Relaxed structures: InN

In InN, every In atom was replaced by B, Al or Ga. Each began in the structure of InN, and the atoms and the lattice relaxed within its symmetry.

InN (P63mc), relaxed in PBE (CP2K):
{"group": "P6_3mc", "cell": {"a": 3.599, "c": 5.821}, "sites": [["In", "2b", "1/3", "2/3", 0.4993], ["N", "2b", "1/3", "2/3", 0.1207]]}

GaN (P63mc), relaxed in PBE (CP2K):
{"group": "P6_3mc", "cell": {"a": 3.232, "c": 5.265}, "sites": [["Ga", "2b", "1/3", "2/3", 0.4983], ["N", "2b", "1/3", "2/3", 0.1217]]}
